Relaxed structures: K2AcBiTe4

In K2AcBiTe4, a fraction x of the K atoms was replaced by Cs. Every composition used one cell of 8 atoms with 2 of these sites, and the atoms and the lattice relaxed.

K2AcBiTe4 (P2/m), relaxed in r2SCAN (VASP):
{"group": "P2/m", "cell": {"a": 8.162, "b": 4.719, "c": 8.674, "beta": 108.37}, "sites": [["Ac", "1g", 0.5, 0, 0.5], ["Bi", "1f", 0, 0.5, 0.5], ["K", "1a", 0, 0, 0], ["K", "1e", 0.5, 0.5, 0], ["Te", "2m", 0.2265, 0, 0.7157], ["Te", "2n", 0.2471, 0.5, 0.2774]]}

K2AcBiTe4 (P2/m), relaxed in BEEF-vdW (VASP):
{"group": "P2/m", "cell": {"a": 8.237, "b": 4.77, "c": 8.794, "beta": 108.33}, "sites": [["Ac", "1g", 0.5, 0, 0.5], ["Bi", "1f", 0, 0.5, 0.5], ["K", "1a", 0, 0, 0], ["K", "1e", 0.5, 0.5, 0], ["Te", "2m", 0.2286, 0, 0.7155], ["Te", "2n", 0.2501, 0.5, 0.2788]]}

K2AcBiTe4 (P2/m), relaxed in SCAN (VASP):
{"group": "P2/m", "cell": {"a": 8.136, "b": 4.709, "c": 8.645, "beta": 108.36}, "sites": [["Ac", "1g", 0.5, 0, 0.5], ["Bi", "1f", 0, 0.5, 0.5], ["K", "1a", 0, 0, 0], ["K", "1e", 0.5, 0.5, 0], ["Te", "2m", 0.2268, 0, 0.7159], ["Te", "2n", 0.2479, 0.5, 0.2771]]}

K2AcBiTe4 (P2/m), relaxed in revPBE0 (VASP):
{"group": "P2/m", "cell": {"a": 8.194, "b": 4.72, "c": 8.811, "beta": 108.07}, "sites": [["Ac", "1g", 0.5, 0, 0.5], ["Bi", "1f", 0, 0.5, 0.5], ["K", "1a", 0, 0, 0], ["K", "1e", 0.5, 0.5, 0], ["Te", "2m", 0.2236, 0, 0.7099], ["Te", "2n", 0.2479, 0.5, 0.2825]]}

CsKAcBiTe4 (P2/m), relaxed in PBEsol (VASP):
{"group": "P2/m", "cell": {"a": 8.139, "b": 4.691, "c": 9.001, "beta": 107.57}, "sites": [["Ac", "1g", 0.5, 0, 0.5], ["Bi", "1f", 0, 0.5, 0.5], ["Cs", "1a", 0, 0, 0], ["K", "1e", 0.5, 0.5, 0], ["Te", "2m", 0.2257, 0, 0.704], ["Te", "2n", 0.2551, 0.5, 0.2928]]}

CsKAcBiTe4 (P2/m), relaxed in BEEF-vdW (VASP):
{"group": "P2/m", "cell": {"a": 8.329, "b": 4.81, "c": 9.204, "beta": 107.63}, "sites": [["Ac", "1g", 0.5, 0, 0.5], ["Bi", "1f", 0, 0.5, 0.5], ["Cs", "1a", 0, 0, 0], ["K", "1e", 0.5, 0.5, 0], ["Te", "2m", 0.229, 0, 0.7048], ["Te", "2n", 0.259, 0.5, 0.2939]]}

CsKAcBiTe4 (P2/m), relaxed in SCAN (VASP):
{"group": "P2/m", "cell": {"a": 8.223, "b": 4.749, "c": 9.107, "beta": 107.6}, "sites": [["Ac", "1g", 0.5, 0, 0.5], ["Bi", "1f", 0, 0.5, 0.5], ["Cs", "1a", 0, 0, 0], ["K", "1e", 0.5, 0.5, 0], ["Te", "2m", 0.2264, 0, 0.7033], ["Te", "2n", 0.2566, 0.5, 0.294]]}

CsKAcBiTe4 (P2/m), relaxed in revPBE0 (VASP):
{"group": "P2/m", "cell": {"a": 8.278, "b": 4.762, "c": 9.218, "beta": 107.42}, "sites": [["Ac", "1g", 0.5, 0, 0.5], ["Bi", "1f", 0, 0.5, 0.5], ["Cs", "1a", 0, 0, 0], ["K", "1e", 0.5, 0.5, 0], ["Te", "2m", 0.223, 0, 0.6991], ["Te", "2n", 0.2555, 0.5, 0.2971]]}

CsKAcBiTe4 (P2/m), relaxed in HSE06 (VASP):
{"group": "P2/m", "cell": {"a": 8.222, "b": 4.743, "c": 9.119, "beta": 107.55}, "sites": [["Ac", "1g", 0.5, 0, 0.5], ["Bi", "1f", 0, 0.5, 0.5], ["Cs", "1a", 0, 0, 0], ["K", "1e", 0.5, 0.5, 0], ["Te", "2m", 0.224, 0, 0.7012], ["Te", "2n", 0.2549, 0.5, 0.2953]]}

Cs2AcBiTe4 (P2/m), relaxed in PBEsol (VASP):
{"group": "P2/m", "cell": {"a": 8.158, "b": 4.709, "c": 9.213, "beta": 107.19}, "sites": [["Ac", "1g", 0.5, 0, 0.5], ["Bi", "1f", 0, 0.5, 0.5], ["Cs", "1a", 0, 0, 0], ["Cs", "1e", 0.5, 0.5, 0], ["Te", "2m", 0.2204, 0, 0.6965], ["Te", "2n", 0.2541, 0.5, 0.2975]]}

Cs2AcBiTe4 (P2/m), relaxed in revPBE0 (VASP):
{"group": "P2/m", "cell": {"a": 8.311, "b": 4.786, "c": 9.439, "beta": 107.02}, "sites": [["Ac", "1g", 0.5, 0, 0.5], ["Bi", "1f", 0, 0.5, 0.5], ["Cs", "1a", 0, 0, 0], ["Cs", "1e", 0.5, 0.5, 0], ["Te", "2m", 0.2176, 0, 0.6912], ["Te", "2n", 0.2548, 0.5, 0.302]]}

Cs2AcBiTe4 (P2/m), relaxed in HSE06 (VASP):
{"group": "P2/m", "cell": {"a": 8.25, "b": 4.764, "c": 9.342, "beta": 107.15}, "sites": [["Ac", "1g", 0.5, 0, 0.5], ["Bi", "1f", 0, 0.5, 0.5], ["Cs", "1a", 0, 0, 0], ["Cs", "1e", 0.5, 0.5, 0], ["Te", "2m", 0.2184, 0, 0.6932], ["Te", "2n", 0.254, 0.5, 0.3002]]}
